Relaxed structures: FeCoPt2

In FeCoPt2, every Pt atom was replaced by Mn, Ni or Pd. Each began in the structure of FeCoPt2, and the atoms and the lattice relaxed within its symmetry.

FeCoMn2 (Pmmm), held on the lattice of FeCoPt2, spin-polarized, relaxed in PBEsol (VASP):
{"group": "Pmmm", "cell": {"a": 2.674, "b": 3.685, "c": 5.355}, "sites": [["Co", "1a", 0, 0, 0], ["Fe", "1c", 0, 0, 0.5], ["Mn", "2t", 0.5, 0.5, 0.2464]]}
